Orthorhombic KNa2NiO3 from first principles

The starting structure is that of KNa2GaO3 (Pnma), with Ga replaced by Ni.

VASP relaxed the atoms and the lattice in PBE+U, with PBE PAW potentials (O, Na_pv, K_sv, Ni_pv), a 520 eV cutoff, Gaussian smearing of 0.05 eV, U = 6.2 eV on Ni d and 4×4×2 k-points along the computed cell's own vectors. r2SCAN was run once at that geometry, with no U, from the same starting spins. The spins are collinear and spin–orbit coupling is left out, so no moment has an orbital part. An atom's moment is the part within a sphere round it, so the atoms' moments needn't add up to the cell's. In a test, such moments on V to Ni lay typically 0.2 to 0.4 μB from measured ordered moments. In a test, a search of spin orders like the one below ended with antiparallel spins for three in four known antiferromagnets, and with parallel ones for seven in eight ferromagnets.

Computing times, on virtual CPUs of a shared Intel Xeon server
Method | k-points | Work | Runs | Total CPU time
PBE+U (VASP) | 4×4×2 | 1 cell of 28 atoms, relaxed | 12 | 30 h
r2SCAN (VASP) | 4×4×2 | 1 cell of 28 atoms, fixed geometry | 1 | 3.2 h
A total includes any relaxation, mostly from another method's geometry, and further runs for band edges, spin states, other properties or references, whose cells and meshes can differ.

The PBE+U formation energy is against the pure elements, each relaxed by the same method but with no U on Ni. It includes the fitted corrections of Wang et al. (2021) that the Materials Project uses: −0.687 eV for each O and −2.541 eV for each Ni. In a test on known compounds, such values lay typically 0.05 eV per atom from measured enthalpies, and over 0.18 in one case of ten. It doesn't show whether the crystal is stable against other compounds.

Net spin moment of the 28-atom cell: PBE+U gives 0.00 μB, r2SCAN gives 0.00 μB
Formation energy: PBE+U gives −1.413 eV/atom
Volume: PBE+U gives 14.90 Å³ per atom

In PBE+U the state given has antiparallel spins that cancel, and a gap at the computed k-points. Its spins started with sizes of 1 μB on Ni. The crystal was first relaxed from a start with parallel spins, and two other patterns of signs were then tried at that geometry. The lower lay 161 meV per atom of Ni below the first state, so it was relaxed in its turn and is the one given. The first had parallel spins, with a net moment of 12.00 μB for this cell. An order that wasn't tried may lie lower. The relaxation kept the symmetry of the atoms and their starting spins. Any distortions of under 0.02 Å were then averaged out. The crystal started in the space group Pnma and ended in Cmcm. That change may belong to this one state at 0 K, and need not be seen in a sample.

The crystal is orthorhombic (Cmcm). Its 28-atom cell in JSON:
{"lattice_angstrom": [[6.5056, 0.0, 0.0], [0.0, 6.2208, 0.0], [0.0, 0.0, 10.3084]], "species": ["O", "O", "O", "O", "O", "O", "O", "O", "O", "O", "O", "O", "Na", "Na", "Na", "Na", "Na", "Na", "Na", "Na", "K", "K", "K", "K", "Ni", "Ni", "Ni", "Ni"], "fractional": [[0.1938, 0.25, 0.6546], [0.0, 0.5, 0.0], [0.0, 0.0, 0.0], [0.6938, 0.25, 0.1546], [0.3062, 0.75, 0.8454], [0.1938, 0.25, 0.3454], [0.8062, 0.75, 0.6546], [0.3062, 0.75, 0.1546], [0.5, 0.0, 0.5], [0.5, 0.5, 0.5], [0.8062, 0.75, 0.3454], [0.6938, 0.25, 0.8454], [0.5, 0.5, 0.2721], [0.0, 0.5, 0.7721], [0.0, 0.5, 0.2279], [0.5, 0.0, 0.2721], [0.5, 0.5, 0.7279], [0.5, 0.0, 0.7279], [0.0, 0.0, 0.7721], [0.0, 0.0, 0.2279], [0.1591, 0.75, 0.5], [0.3409, 0.25, 0.0], [0.8409, 0.25, 0.5], [0.6591, 0.75, 0.0], [0.3328, 0.25, 0.5], [0.8328, 0.25, 0.0], [0.1672, 0.75, 0.0], [0.6672, 0.75, 0.5]]}

Spin moments in μB, in the same order of atoms:
PBE+U: 0.22 0.00 0.00 −0.22 0.22 0.22 −0.22 0.22 0.00 0.00 −0.22 −0.22 0.00 0.00 0.00 0.00 0.00 0.00 0.00 0.00 0.00 0.00 0.00 0.00 1.97 −1.97 1.97 −1.97
r2SCAN: 0.24 0.00 0.00 −0.24 0.24 0.24 −0.24 0.24 0.00 0.00 −0.24 −0.24 0.00 0.00 0.00 0.00 0.00 0.00 0.00 0.00 0.00 0.00 0.00 0.00 1.75 −1.75 1.75 −1.75